Relaxed structures: Ge3Ta5C5Sn3

Hydrostatic pressure was applied to Ge3Ta5C5Sn3. The atoms and the lattice relaxed at each pressure.

Ge3Ta5C5Sn3 (P3m1), unstable to distortion according to a learned potential, relaxed in rev-vdW-DF2 (VASP):
{"group": "P3m1", "cell": {"a": 3.332, "c": 29.579}, "sites": [["C", "1a", 0, 0, 0.4705], ["C", "1a", 0, 0, 0.8359], ["C", "1c", "2/3", "1/3", 0.3775], ["C", "1c", "2/3", "1/3", 0.7302], ["C", "1c", "2/3", "1/3", 0.935], ["Ge", "1a", 0, 0, 0.2018], ["Ge", "1b", "1/3", "2/3", 0.0491], ["Ge", "1b", "1/3", "2/3", 0.5934], ["Sn", "1a", 0, 0, 0.7603], ["Sn", "1b", "1/3", "2/3", 0.5021], ["Sn", "1c", "2/3", "1/3", 0.2948], ["Ta", "1a", 0, 0, 0.1158], ["Ta", "1a", 0, 0, 0.4007], ["Ta", "1b", "1/3", "2/3", 0.9599], ["Ta", "1c", "2/3", "1/3", 0.6608], ["Ta", "1c", "2/3", "1/3", 0.8643]]}

Ge3Ta5C5Sn3 (P3m1), at 2 GPa, relaxed in rev-vdW-DF2 (VASP):
{"group": "P3m1", "cell": {"a": 3.31, "c": 29.423}, "sites": [["C", "1a", 0, 0, 0.4699], ["C", "1a", 0, 0, 0.8357], ["C", "1c", "2/3", "1/3", 0.376], ["C", "1c", "2/3", "1/3", 0.7299], ["C", "1c", "2/3", "1/3", 0.9353], ["Ge", "1a", 0, 0, 0.2034], ["Ge", "1b", "1/3", "2/3", 0.0502], ["Ge", "1b", "1/3", "2/3", 0.5927], ["Sn", "1a", 0, 0, 0.7604], ["Sn", "1b", "1/3", "2/3", 0.5018], ["Sn", "1c", "2/3", "1/3", 0.2937], ["Ta", "1a", 0, 0, 0.1172], ["Ta", "1a", 0, 0, 0.3998], ["Ta", "1b", "1/3", "2/3", 0.961], ["Ta", "1c", "2/3", "1/3", 0.6604], ["Ta", "1c", "2/3", "1/3", 0.8646]]}

Ge3Ta5C5Sn3 (P3m1), at 4 GPa, relaxed in rev-vdW-DF2 (VASP):
{"group": "P3m1", "cell": {"a": 3.289, "c": 29.293}, "sites": [["C", "1a", 0, 0, 0.4694], ["C", "1a", 0, 0, 0.8355], ["C", "1c", "2/3", "1/3", 0.3748], ["C", "1c", "2/3", "1/3", 0.7296], ["C", "1c", "2/3", "1/3", 0.9356], ["Ge", "1a", 0, 0, 0.2047], ["Ge", "1b", "1/3", "2/3", 0.0511], ["Ge", "1b", "1/3", "2/3", 0.5921], ["Sn", "1a", 0, 0, 0.7604], ["Sn", "1b", "1/3", "2/3", 0.5015], ["Sn", "1c", "2/3", "1/3", 0.2928], ["Ta", "1a", 0, 0, 0.1184], ["Ta", "1a", 0, 0, 0.3992], ["Ta", "1b", "1/3", "2/3", 0.962], ["Ta", "1c", "2/3", "1/3", 0.66], ["Ta", "1c", "2/3", "1/3", 0.8648]]}

Ge3Ta5C5Sn3 (P3m1), at 8 GPa, relaxed in rev-vdW-DF2 (VASP):
{"group": "P3m1", "cell": {"a": 3.251, "c": 29.083}, "sites": [["C", "1a", 0, 0, 0.4687], ["C", "1a", 0, 0, 0.8352], ["C", "1c", "2/3", "1/3", 0.3728], ["C", "1c", "2/3", "1/3", 0.7291], ["C", "1c", "2/3", "1/3", 0.936], ["Ge", "1a", 0, 0, 0.2065], ["Ge", "1b", "1/3", "2/3", 0.0524], ["Ge", "1b", "1/3", "2/3", 0.5912], ["Sn", "1a", 0, 0, 0.7605], ["Sn", "1b", "1/3", "2/3", 0.5013], ["Sn", "1c", "2/3", "1/3", 0.2917], ["Ta", "1a", 0, 0, 0.1202], ["Ta", "1a", 0, 0, 0.3984], ["Ta", "1b", "1/3", "2/3", 0.9635], ["Ta", "1c", "2/3", "1/3", 0.6594], ["Ta", "1c", "2/3", "1/3", 0.8652]]}
